Relaxed structures: MgGeO3

Films of MgGeO3 with (0001) faces were cut to different thicknesses. Each has the bulk's composition, and bare surfaces. Indices refer to the conventional cell of the ordered crystal (R-3). The in-plane lattice was held at the bulk's, and all atoms relaxed.

MgGeO3 (R-3), relaxed in PBEsol (GPAW):
{"group": "R-3", "cell": {"a": 4.97, "c": 13.791}, "sites": [["Ge", "6c", 0, 0, 0.154], ["Mg", "6c", 0, 0, 0.359], ["O", "18f", 0.0187, 0.3768, 0.4222]]}

The (0001) surface of MgGeO3 (R-3), 4.6 Å film, relaxed in PBEsol (GPAW):
10
Lattice="4.9708 0 0 -2.4854 4.3048 0 0 0 16.8869" pbc="T T F"
Mg 2.485 1.435 6.905
O -0.639 1.435 7.37
O 1.562 3.034 7.37
O -0.923 4.141 7.37
Ge 0 0 8.443
Ge 0 2.87 8.443
O 0.639 1.435 9.517
O -1.562 3.034 9.517
O 0.923 4.141 9.517
Mg 2.485 1.435 9.982

The (0001) surface of MgGeO3 (R-3), 9.2 Å film, relaxed in PBEsol (GPAW):
20
Lattice="4.9708 0 0 -2.4854 4.3048 0 0 0 21.4732" pbc="T T F"
Mg 2.485 1.435 7.041
O -0.607 1.469 7.331
O 1.517 3.044 7.331
O -0.91 4.096 7.331
Ge 0 0 8.287
Ge 0 2.87 8.482
O 0.69 1.376 9.48
O -1.639 3.019 9.48
O 0.949 4.215 9.48
Mg 2.485 1.435 10.424
Mg 0 0 11.05
O 1.795 0.059 11.994
O 4.022 1.525 11.994
O 1.639 2.721 11.994
Ge 0 2.87 12.992
Ge 2.485 1.435 13.186
O 0.91 1.643 14.142
O -1.517 2.695 14.142
O 0.607 4.271 14.142
Mg 0 0 14.432

The (0001) surface of MgGeO3 (R-3), 13.8 Å film, relaxed in PBEsol (GPAW):
30
Lattice="4.9708 0 0 -2.4854 4.3048 0 0 0 26.0595" pbc="T T F"
Mg 2.485 1.435 7.025
O -0.609 1.468 7.325
O 1.519 3.044 7.325
O -0.91 4.099 7.325
Ge 0 0 8.286
Ge 0 2.87 8.472
O 0.684 1.377 9.475
O -1.635 3.024 9.475
O 0.951 4.209 9.475
Mg 2.485 1.435 10.402
Mg 0 0 11.071
O 1.822 0.082 11.958
O 3.989 1.537 11.958
O 1.645 2.686 11.958
Ge 0 2.87 12.846
Ge 2.485 1.435 13.213
O 0.84 1.619 14.102
O -1.503 2.768 14.102
O 0.663 4.223 14.102
Mg 0 0 14.988
Mg 0 2.87 15.657
O 1.534 0.096 16.584
O 4.121 1.281 16.584
O 1.801 2.928 16.584
Ge 2.485 1.435 17.588
Ge 0 0 17.773
O 3.395 0.206 18.734
O 0.966 1.261 18.734
O 3.094 2.837 18.734
Mg 0 2.87 19.034

The (0001) surface of MgGeO3 (R-3), 18.3 Å film, relaxed in PBEsol (GPAW):
40
Lattice="4.9708 0 0 -2.4854 4.3048 0 0 0 30.6459" pbc="T T F"
Mg 2.485 1.435 7.021
O -0.609 1.468 7.32
O 1.519 3.043 7.32
O -0.91 4.099 7.32
Ge 0 0 8.281
Ge 0 2.87 8.467
O 0.685 1.377 9.47
O -1.635 3.024 9.47
O 0.951 4.209 9.47
Mg 2.485 1.435 10.396
Mg 0 0 11.064
O 1.821 0.081 11.953
O 3.99 1.537 11.953
O 1.645 2.687 11.953
Ge 0 2.87 12.846
Ge 2.485 1.435 13.204
O 0.843 1.624 14.098
O -1.501 2.763 14.098
O 0.658 4.223 14.098
Mg 0 0 14.968
Mg 0 2.87 15.678
O 1.501 0.107 16.548
O 4.127 1.246 16.548
O 1.828 2.951 16.548
Ge 2.485 1.435 17.442
Ge 0 0 17.8
O 3.326 0.183 18.693
O 0.981 1.333 18.693
O 3.15 2.789 18.693
Mg 0 2.87 19.581
Mg 2.485 1.435 20.25
O -0.685 1.493 21.176
O 1.535 2.965 21.176
O -0.85 4.151 21.176
Ge 0 0 22.179
Ge 0 2.87 22.365
O 0.609 1.402 23.326
O -1.576 3.076 23.326
O 0.966 4.131 23.326
Mg 2.485 1.435 23.625
